Relaxed structures: In3Al3NP5

In In3Al3NP5, one Al atom in 9 (site 1 of 3) was replaced by Si, Fe or Ga. All runs used one cell of 36 atoms, in which the atoms and the lattice relaxed.

In3Al3NP5 (P3m1), relaxed in PBEsol (VASP):
{"group": "P3m1", "cell": {"a": 3.903, "c": 19.229}, "sites": [["Al", "1a", 0, 0, 0.507], ["Al", "1b", "1/3", "2/3", 0.1605], ["Al", "1b", "1/3", "2/3", 0.6703], ["In", "1a", 0, 0, 0.9849], ["In", "1c", "2/3", "1/3", 0.3319], ["In", "1c", "2/3", "1/3", 0.8429], ["N", "1a", 0, 0, 0.8725], ["P", "1a", 0, 0, 0.3848], ["P", "1b", "1/3", "2/3", 0.0383], ["P", "1b", "1/3", "2/3", 0.5469], ["P", "1c", "2/3", "1/3", 0.2001], ["P", "1c", "2/3", "1/3", 0.7098]]}

In3Al3NP5 (P3m1), relaxed in MS-B86bl (VASP):
{"group": "P3m1", "cell": {"a": 3.937, "c": 19.37}, "sites": [["Al", "1a", 0, 0, 0.4929], ["Al", "1b", "1/3", "2/3", 0.33], ["Al", "1b", "1/3", "2/3", 0.8393], ["In", "1a", 0, 0, 0.0148], ["In", "1c", "2/3", "1/3", 0.1574], ["In", "1c", "2/3", "1/3", 0.6677], ["N", "1a", 0, 0, 0.1275], ["P", "1a", 0, 0, 0.615], ["P", "1b", "1/3", "2/3", 0.4532], ["P", "1b", "1/3", "2/3", 0.9613], ["P", "1c", "2/3", "1/3", 0.2908], ["P", "1c", "2/3", "1/3", 0.7999]]}

Si substituting for Al (site 1 of 3) in In3Al3NP5 (P3m1), 1 in 9, relaxed in r2SCAN (VASP):
{"group": "P31m", "cell": {"a": 6.765, "c": 19.279}, "sites": [["Al", "1a", 0, 0, 0.8399], ["Al", "2b", "1/3", "2/3", 0.3322], ["Al", "2b", "1/3", "2/3", 0.8398], ["Al", "3c", 0, 0.335, 0.4935], ["In", "3c", 0, 0.334, 0.015], ["In", "3c", 0, 0.6653, 0.6682], ["In", "3c", 0, 0.6691, 0.1531], ["N", "3c", 0, 0.3348, 0.1281], ["P", "1a", 0, 0, 0.4504], ["P", "1a", 0, 0, 0.9613], ["P", "2b", "1/3", "2/3", 0.4541], ["P", "2b", "1/3", "2/3", 0.961], ["P", "3c", 0, 0.3314, 0.6145], ["P", "3c", 0, 0.6665, 0.7997], ["P", "3c", 0, 0.6799, 0.2922], ["Si", "1a", 0, 0, 0.3318]]}

Si substituting for Al (site 1 of 3) in In3Al3NP5 (P3m1), 1 in 9, relaxed in PBEsol (VASP):
{"group": "P31m", "cell": {"a": 6.748, "c": 19.24}, "sites": [["Al", "1a", 0, 0, 0.84], ["Al", "2b", "1/3", "2/3", 0.3319], ["Al", "2b", "1/3", "2/3", 0.8399], ["Al", "3c", 0, 0.3347, 0.4934], ["In", "3c", 0, 0.334, 0.0154], ["In", "3c", 0, 0.6651, 0.6685], ["In", "3c", 0, 0.6691, 0.1528], ["N", "3c", 0, 0.3348, 0.1283], ["P", "1a", 0, 0, 0.4502], ["P", "1a", 0, 0, 0.9618], ["P", "2b", "1/3", "2/3", 0.454], ["P", "2b", "1/3", "2/3", 0.9614], ["P", "3c", 0, 0.3312, 0.6148], ["P", "3c", 0, 0.6664, 0.7996], ["P", "3c", 0, 0.6798, 0.2913], ["Si", "1a", 0, 0, 0.3313]]}

Si substituting for Al (site 1 of 3) in In3Al3NP5 (P3m1), 1 in 9, relaxed in MS-B86bl (VASP):
{"group": "P31m", "cell": {"a": 6.807, "c": 19.383}, "sites": [["Al", "1a", 0, 0, 0.8397], ["Al", "2b", "1/3", "2/3", 0.3325], ["Al", "2b", "1/3", "2/3", 0.8396], ["Al", "3c", 0, 0.3349, 0.4934], ["In", "3c", 0, 0.334, 0.015], ["In", "3c", 0, 0.6652, 0.668], ["In", "3c", 0, 0.6693, 0.1529], ["N", "3c", 0, 0.3349, 0.1282], ["P", "1a", 0, 0, 0.4504], ["P", "1a", 0, 0, 0.9613], ["P", "2b", "1/3", "2/3", 0.4543], ["P", "2b", "1/3", "2/3", 0.961], ["P", "3c", 0, 0.3312, 0.6145], ["P", "3c", 0, 0.6664, 0.7995], ["P", "3c", 0, 0.6804, 0.2924], ["Si", "1a", 0, 0, 0.332]]}

Fe substituting for Al (site 1 of 3) in In3Al3NP5 (P3m1), 1 in 9, spin-polarized, relaxed in r2SCAN (VASP):
{"group": "P31m", "cell": {"a": 6.778, "c": 19.223}, "sites": [["Al", "1a", 0, 0, 0.8394], ["Al", "2b", "1/3", "2/3", 0.3298], ["Al", "2b", "1/3", "2/3", 0.8395], ["Al", "3c", 0, 0.3332, 0.4923], ["Fe", "1a", 0, 0, 0.3296], ["In", "3c", 0, 0.3334, 0.0149], ["In", "3c", 0, 0.6667, 0.6675], ["In", "3c", 0, 0.6673, 0.1581], ["N", "3c", 0, 0.3331, 0.1278], ["P", "1a", 0, 0, 0.4519], ["P", "1a", 0, 0, 0.9616], ["P", "2b", "1/3", "2/3", 0.453], ["P", "2b", "1/3", "2/3", 0.9616], ["P", "3c", 0, 0.3332, 0.6146], ["P", "3c", 0, 0.6666, 0.8], ["P", "3c", 0, 0.6691, 0.2915]]}

Fe substituting for Al (site 1 of 3) in In3Al3NP5 (P3m1), 1 in 9, spin-polarized, relaxed in PBEsol (VASP):
{"group": "P31m", "cell": {"a": 6.749, "c": 19.187}, "sites": [["Al", "1a", 0, 0, 0.1606], ["Al", "2b", "1/3", "2/3", 0.1605], ["Al", "2b", "1/3", "2/3", 0.6712], ["Al", "3c", 0, 0.668, 0.5085], ["Fe", "1a", 0, 0, 0.6701], ["In", "3c", 0, 0.3326, 0.8412], ["In", "3c", 0, 0.3331, 0.3325], ["In", "3c", 0, 0.6666, 0.9839], ["N", "3c", 0, 0.6668, 0.8715], ["P", "1a", 0, 0, 0.0381], ["P", "1a", 0, 0, 0.5505], ["P", "2b", "1/3", "2/3", 0.0381], ["P", "2b", "1/3", "2/3", 0.5476], ["P", "3c", 0, 0.3237, 0.708], ["P", "3c", 0, 0.3334, 0.2005], ["P", "3c", 0, 0.6668, 0.3858]]}

Ga substituting for Al (site 1 of 3) in In3Al3NP5 (P3m1), 1 in 9, relaxed in r2SCAN (VASP):
{"group": "P31m", "cell": {"a": 6.774, "c": 19.266}, "sites": [["Al", "1a", 0, 0, 0.1606], ["Al", "2b", "1/3", "2/3", 0.1605], ["Al", "2b", "1/3", "2/3", 0.67], ["Al", "3c", 0, 0.6665, 0.5071], ["Ga", "1a", 0, 0, 0.6697], ["In", "3c", 0, 0.333, 0.8425], ["In", "3c", 0, 0.3334, 0.3322], ["In", "3c", 0, 0.6667, 0.9852], ["N", "3c", 0, 0.6667, 0.8726], ["P", "1a", 0, 0, 0.0387], ["P", "1a", 0, 0, 0.5466], ["P", "2b", "1/3", "2/3", 0.0387], ["P", "2b", "1/3", "2/3", 0.5469], ["P", "3c", 0, 0.3332, 0.7094], ["P", "3c", 0, 0.3333, 0.2], ["P", "3c", 0, 0.6668, 0.3851]]}

Ga substituting for Al (site 1 of 3) in In3Al3NP5 (P3m1), 1 in 9, relaxed in PBEsol (VASP):
{"group": "P31m", "cell": {"a": 6.758, "c": 19.229}, "sites": [["Al", "1a", 0, 0, 0.1605], ["Al", "2b", "1/3", "2/3", 0.1605], ["Al", "2b", "1/3", "2/3", 0.6703], ["Al", "3c", 0, 0.6667, 0.5071], ["Ga", "1a", 0, 0, 0.6701], ["In", "3c", 0, 0.3331, 0.8428], ["In", "3c", 0, 0.3335, 0.3319], ["In", "3c", 0, 0.6667, 0.9848], ["N", "3c", 0, 0.6667, 0.8724], ["P", "1a", 0, 0, 0.0383], ["P", "1a", 0, 0, 0.547], ["P", "2b", "1/3", "2/3", 0.0383], ["P", "2b", "1/3", "2/3", 0.547], ["P", "3c", 0, 0.3325, 0.7098], ["P", "3c", 0, 0.3334, 0.2002], ["P", "3c", 0, 0.6669, 0.3849]]}
